Relaxed structures: La4CoSnBi

One point defect at a time was put into La4CoSnBi: Sn vacancy; Co-on-Sn antisite; La vacancy (next to 2 Bi, 1 Co, 4 La and 3 Sn). The perfect cell has 28 atoms. Its lattice was held, and the atoms relaxed.

La4CoSnBi (P21/m), relaxed in r2SCAN:
{"group": "P2_1/m", "cell": {"a": 7.092, "b": 7.095, "c": 9.597, "beta": 111.68}, "sites": [["Bi", "2e", 0.3925, 0.25, 0.7849], ["Co", "2e", 0.2508, 0.75, 0.5015], ["La", "2c", 0, 0, 0.5], ["La", "2d", 0.5, 0, 0.5], ["La", "2e", 0.0753, 0.75, 0.1505], ["La", "2e", 0.4196, 0.75, 0.8392], ["Sn", "2e", 0.1093, 0.25, 0.2187]]}

La4CoSnBi (started in P21/m), relaxed in PBEsol (doubtful: it relaxed to a cell whose proportions differ from the given one's by over 8%):
{"group": "Cmcm", "cell": {"a": 7.017, "b": 17.48, "c": 7.019}, "sites": [["Bi", "4c", 0, 0.3916, 0.75], ["Co", "4c", 0, 0.2501, 0.25], ["La", "4c", 0, 0.075, 0.25], ["La", "4c", 0, 0.4201, 0.25], ["La", "8d", 0.25, 0.25, 0], ["Sn", "4c", 0, 0.1107, 0.75]]}

La4CoSnBi (P21/m), relaxed in r2SCAN+rVV10:
{"group": "P2_1/m", "cell": {"a": 7.054, "b": 7.057, "c": 9.548, "beta": 111.68}, "sites": [["Bi", "2e", 0.3922, 0.25, 0.7843], ["Co", "2e", 0.2507, 0.75, 0.5013], ["La", "2c", 0, 0, 0.5], ["La", "2d", 0.5, 0, 0.5], ["La", "2e", 0.075, 0.75, 0.1501], ["La", "2e", 0.4201, 0.75, 0.8401], ["Sn", "2e", 0.1095, 0.25, 0.2192]]}

A neutral Sn vacancy in La4CoSnBi (P21/m), 28-atom cell, relaxed in r2SCAN:
27
Lattice="3.5459 -8.9178 0 7.0918 0 7.0951 -7.0918 0 7.0951" pbc="T T T"
La 1.8 -4.479 0.032
Sn 3.544 -6.972 1.754
La -0.003 -1.343 1.97
La 1.773 -4.493 3.538
La 5.286 -4.505 3.513
La 3.546 -7.521 5.321
Bi -0.016 -7.008 5.321
Bi 7.11 -6.974 5.321
Co 3.579 -4.408 5.321
Sn 0.002 -1.951 5.321
La -3.331 -1.43 5.321
La 3.34 -1.422 5.321
La -1.772 -4.473 7.104
La 1.773 -4.493 7.104
La 5.286 -4.505 7.129
La -0.003 -1.343 8.672
Co 7.091 -4.423 8.825
La -0.002 -7.497 8.868
La 7.09 -7.497 8.87
Sn 3.544 -6.972 8.889
Co -0.001 -4.423 8.913
Bi -3.547 -1.912 8.867
Bi 3.545 -1.912 8.871
La 1.8 -4.479 10.611
La 5.32 -4.473 10.634
La 3.551 -7.488 12.416
Co 3.52 -4.48 12.416

A neutral Sn vacancy in La4CoSnBi (P21/m), 28-atom cell, relaxed in PBEsol (doubtful: it relaxed to a cell whose proportions differ from the given one's by over 8%):
27
Lattice="3.5084 -8.7398 0 7.0168 0 7.0186 -7.0168 0 7.0186" pbc="T T T"
La 1.78 -4.373 0.028
Sn 3.503 -6.808 1.722
La -0.005 -1.309 1.966
La 1.753 -4.411 3.5
La 5.229 -4.424 3.475
La 3.504 -7.382 5.264
Bi -0.025 -6.856 5.264
Bi 7.045 -6.819 5.264
Co 3.536 -4.329 5.264
Sn 0.009 -1.941 5.264
La -3.275 -1.391 5.264
La 3.297 -1.384 5.264
La -1.752 -4.375 7.024
La 1.753 -4.411 7.028
La 5.229 -4.424 7.053
La -0.005 -1.309 8.562
Co 7.015 -4.325 8.735
La -0.003 -7.354 8.768
La 7.014 -7.354 8.779
Sn 3.503 -6.808 8.806
Co -0.002 -4.325 8.812
Bi -3.508 -1.892 8.773
Bi 3.509 -1.892 8.774
La 1.78 -4.373 10.5
La 5.265 -4.375 10.523
La 3.517 -7.367 12.283
Co 3.485 -4.409 12.283

A neutral Sn vacancy in La4CoSnBi (P21/m), 28-atom cell, relaxed in r2SCAN+rVV10:
27
Lattice="3.527 -8.873 0 7.0541 0 7.0567 -7.0541 0 7.0567" pbc="T T T"
La 1.789 -4.452 0.028
Sn 3.525 -6.931 1.744
La -0.003 -1.331 1.948
La 1.762 -4.468 3.52
La 5.259 -4.478 3.496
La 3.527 -7.492 5.293
Bi -0.015 -6.967 5.293
Bi 7.072 -6.932 5.293
Co 3.559 -4.385 5.293
Sn 0.002 -1.946 5.293
La -3.324 -1.416 5.293
La 3.334 -1.405 5.293
La -1.762 -4.451 7.063
La 1.762 -4.468 7.065
La 5.259 -4.478 7.089
La -0.003 -1.331 8.637
La -0.002 -7.466 8.82
La 7.052 -7.466 8.822
Sn 3.525 -6.931 8.841
Co 7.054 -4.401 8.78
Bi -3.528 -1.909 8.819
Bi 3.526 -1.909 8.823
Co 0 -4.401 8.862
La 1.789 -4.452 10.557
La 5.292 -4.451 10.579
La 3.532 -7.48 12.349
Co 3.504 -4.46 12.349

A neutral Co-on-Sn antisite in La4CoSnBi (P21/m), 28-atom cell, relaxed in r2SCAN:
28
Lattice="3.5459 -8.9178 0 7.0918 0 7.0951 -7.0918 0 7.0951" pbc="T T T"
La 1.852 -4.619 0.027
La -0.028 -1.334 1.741
Sn 3.577 -6.96 1.854
La 1.81 -4.393 3.557
La 3.587 -7.571 5.321
Bi 0.066 -7.031 5.321
Bi 7.044 -6.946 5.321
Co 3.537 -4.404 5.321
Sn -0.054 -1.976 5.321
La -3.504 -1.472 5.321
La 3.72 -1.35 5.321
La -1.75 -4.574 7.078
La 1.81 -4.393 7.086
La 5.373 -4.319 7.078
Sn 3.577 -6.96 8.789
Co 7.061 -4.471 8.84
Bi -3.563 -1.917 8.811
La -0.002 -7.485 8.867
La 7.09 -7.485 8.87
Co -0.031 -4.471 8.898
Bi 3.529 -1.917 8.926
La -0.028 -1.334 8.901
La 1.852 -4.619 10.615
La 5.341 -4.574 10.66
La -1.719 -4.319 10.66
La 3.471 -8.158 12.416
Co 3.453 -4.414 12.416
Co -0.338 -1.385 12.416

A neutral Co-on-Sn antisite in La4CoSnBi (P21/m), 28-atom cell, relaxed in PBEsol (doubtful: it relaxed to a cell whose proportions differ from the given one's by over 8%):
28
Lattice="3.5084 -8.7398 0 7.0168 0 7.0186 -7.0168 0 7.0186" pbc="T T T"
La 1.833 -4.543 0.031
La -0.028 -1.305 1.688
Sn 3.551 -6.801 1.852
La 1.784 -4.296 3.517
La 3.551 -7.434 5.264
Bi 0.074 -6.886 5.264
Bi 6.959 -6.795 5.264
Co 3.495 -4.338 5.264
Sn -0.073 -1.966 5.264
La -3.53 -1.445 5.264
La 3.665 -1.313 5.264
La -1.741 -4.494 7
La 1.784 -4.296 7.011
La 5.329 -4.176 6.981
Sn 3.551 -6.801 8.676
Bi -3.526 -1.894 8.709
La -0.001 -7.336 8.78
La 7.016 -7.336 8.766
Co -0.018 -4.37 8.793
Co 6.999 -4.37 8.754
Bi 3.491 -1.894 8.837
La -0.028 -1.305 8.84
La 1.833 -4.543 10.497
La 5.276 -4.494 10.546
La -1.688 -4.176 10.566
La 3.446 -7.962 12.283
Co 3.441 -4.381 12.283
Co -0.314 -1.407 12.283

A neutral Co-on-Sn antisite in La4CoSnBi (P21/m), 28-atom cell, relaxed in r2SCAN+rVV10:
28
Lattice="3.527 -8.873 0 7.0541 0 7.0567 -7.0541 0 7.0567" pbc="T T T"
La 1.843 -4.604 0.027
La -0.021 -1.322 1.708
Sn 3.565 -6.92 1.847
La 1.799 -4.377 3.535
La 3.561 -7.544 5.293
Bi 0.064 -6.993 5.293
Bi 7.006 -6.911 5.293
Co 3.502 -4.387 5.293
Sn -0.055 -1.971 5.293
La -3.55 -1.46 5.293
La 3.667 -1.34 5.293
La -1.742 -4.542 7.041
La 5.355 -4.272 7.026
La 1.799 -4.377 7.05
Sn 3.565 -6.92 8.738
La -0.003 -7.455 8.823
La 7.051 -7.455 8.819
Co -0.035 -4.447 8.848
Co 7.019 -4.447 8.793
Bi -3.545 -1.914 8.769
Bi 3.509 -1.914 8.873
La -0.021 -1.322 8.877
La 1.843 -4.604 10.558
La 5.312 -4.542 10.601
La -1.699 -4.272 10.616
La 3.478 -8.105 12.349
Co 3.441 -4.412 12.349
Co -0.277 -1.392 12.349

A neutral La vacancy (next to 2 Bi, 1 Co, 4 La and 3 Sn) in La4CoSnBi (P21/m), 28-atom cell, relaxed in r2SCAN:
27
Lattice="3.5459 -8.9178 0 7.0918 0 7.0951 -7.0918 0 7.0951" pbc="T T T"
Sn 3.53 -6.937 1.592
La 0.003 -1.3 1.894
La 5.306 -4.579 3.547
La -1.761 -4.437 3.547
La 1.78 -4.633 3.551
Bi -0.131 -6.999 5.321
Bi 7.201 -6.95 5.321
Co -3.578 -4.349 5.321
Co 3.601 -4.074 5.321
Sn 0.051 -2.13 5.321
La -3.392 -1.383 5.321
La 3.456 -1.389 5.321
La 1.78 -4.633 7.092
La 5.306 -4.579 7.096
La -5.338 -4.363 7.084
La -1.761 -4.437 7.095
La 0.003 -1.3 8.749
La 7.089 -7.504 8.842
La -0.003 -7.504 8.896
Co 0.007 -4.504 8.862
Co 7.099 -4.504 8.876
Bi -3.538 -1.928 8.883
Bi 3.553 -1.928 8.854
Sn 3.53 -6.937 9.051
La 1.754 -4.363 10.653
La 3.536 -7.631 12.416
Sn -0.077 -1.998 12.416

A neutral La vacancy (next to 2 Bi, 1 Co, 4 La and 3 Sn) in La4CoSnBi (P21/m), 28-atom cell, relaxed in PBEsol (doubtful: it relaxed to a cell whose proportions differ from the given one's by over 8%):
27
Lattice="3.5084 -8.7398 0 7.0168 0 7.0186 -7.0168 0 7.0186" pbc="T T T"
Sn 3.491 -6.794 1.556
Co 0.011 -4.411 1.763
La -0.003 -1.29 1.858
La 1.777 -4.564 3.521
La 5.239 -4.544 3.516
La -1.747 -4.306 3.51
Bi -0.144 -6.846 5.264
Bi 7.16 -6.788 5.264
Co -3.528 -4.305 5.264
Co 3.545 -3.968 5.264
Sn 0.071 -2.083 5.264
La -3.334 -1.346 5.264
La 3.408 -1.316 5.264
La 1.777 -4.564 7.006
La 5.239 -4.544 7.012
La -1.747 -4.306 7.018
La -5.283 -4.231 7.007
Bi 3.52 -1.908 8.733
La -0.003 -1.29 8.67
La 0.001 -7.354 8.783
La 7.017 -7.354 8.764
Co 0.011 -4.411 8.765
Bi -3.497 -1.908 8.813
Sn 3.491 -6.794 8.972
La 1.734 -4.231 10.539
La 3.507 -7.483 12.283
Sn -0.134 -1.992 12.283

A neutral La vacancy (next to 2 Bi, 1 Co, 4 La and 3 Sn) in La4CoSnBi (P21/m), 28-atom cell, relaxed in r2SCAN+rVV10:
27
Lattice="3.527 -8.873 0 7.0541 0 7.0567 -7.0541 0 7.0567" pbc="T T T"
Sn 3.511 -6.902 1.586
Co 0.009 -4.482 1.778
La 0.002 -1.294 1.881
La 1.775 -4.618 3.534
La 5.274 -4.573 3.53
La -1.754 -4.403 3.529
Bi -0.129 -6.958 5.293
Bi 7.165 -6.91 5.293
Co -3.559 -4.339 5.293
Co 3.584 -4.055 5.293
Sn 0.054 -2.103 5.293
La -3.369 -1.365 5.293
La 3.433 -1.363 5.293
La -5.31 -4.331 7.045
La 1.775 -4.618 7.051
La 5.274 -4.573 7.055
La -1.754 -4.403 7.056
La 0.002 -1.294 8.704
La -0.002 -7.473 8.843
La 7.052 -7.473 8.799
Co 0.009 -4.482 8.807
Bi -3.519 -1.926 8.842
Bi 3.535 -1.926 8.8
Sn 3.511 -6.902 8.999
La 1.744 -4.331 10.597
La 3.518 -7.595 12.349
Sn -0.089 -1.993 12.349
